Crystal record: MgAu2SiSe4 (I-42m)

MgAu2SiSe4 was built from MgCu2SiSe4 (I-42m) by replacing Cu by Au.

The geometry is from PBEsol (GPAW, 550 eV cutoff) under symmetry constraints. Values from the hybrid HSE06 (VASP) and the machine-learned potential PET-OMAD-S follow a separate relaxation.

Computing times, on virtual CPUs of a shared Intel Xeon server
Method | k-points | One run
PBEsol (GPAW) | 7×7×7 | 4 min on 2 CPUs
r2SCAN (VASP) | 7×7×7 | not given
r2SCAN0 (VASP) | 3×3×3 | not given
HSE06 (VASP) | 3×3×3 | not given
PET-OMAD-S | n/a | under 1 s on 1 CPU
One run is the wall time to compute the 8-atom cell from scratch, at fixed geometry with those k-points, plus any analysis of its bands, orbitals and charges, which differs between methods. Semilocal runs correct the energies, forces and stresses of r2SCAN0 (VASP) and HSE06 (VASP) for a coarse k-mesh, and a single run's time leaves them out.

A machine-learned potential finds that this structure, once disturbed, distorts and gains at least 41 meV per atom. The HSE06 k-mesh is coarse, which can put its gap about 0.1 eV off.

The crystal is tetragonal (I-42m). Its primitive cell in JSON:
{"lattice_angstrom": [[-2.9223, 2.9223, 5.7422], [2.9223, -2.9223, 5.7422], [2.9223, 2.9223, -5.7422]], "species": ["Mg", "Si", "Au", "Au", "Se", "Se", "Se", "Se"], "fractional": [[0.0, 0.0, 0.0], [0.5, 0.5, 0.0], [0.25, 0.75, 0.5], [0.75, 0.25, 0.5], [0.1554, 0.6106, 0.0], [0.3894, 0.3894, 0.5448], [0.6106, 0.1554, 0.0], [0.8446, 0.8446, 0.4552]]}

Method | Band gap (eV) | Formation energy (eV/atom) | Volume per atom (Å³) | Harmonic-mean electron mass (m_e)
PBEsol | 0.00 | −0.351 | 24.52 | n/a
HSE06 | 0.86 | −0.474 | 24.72 | 0.104
PET-OMAD-S | n/a | −0.345 | 24.30 | n/a

It has no band gap in PBEsol. r2SCAN0 typically makes a semiconductor's gap 0.7 eV too wide. The hybrid r2SCAN0 in the program VASP disagrees on the band gap, giving 1.76 eV.

At 0 K, PBEsol finds it unstable, with imaginary vibration at the zone centre (down to 30i cm⁻¹).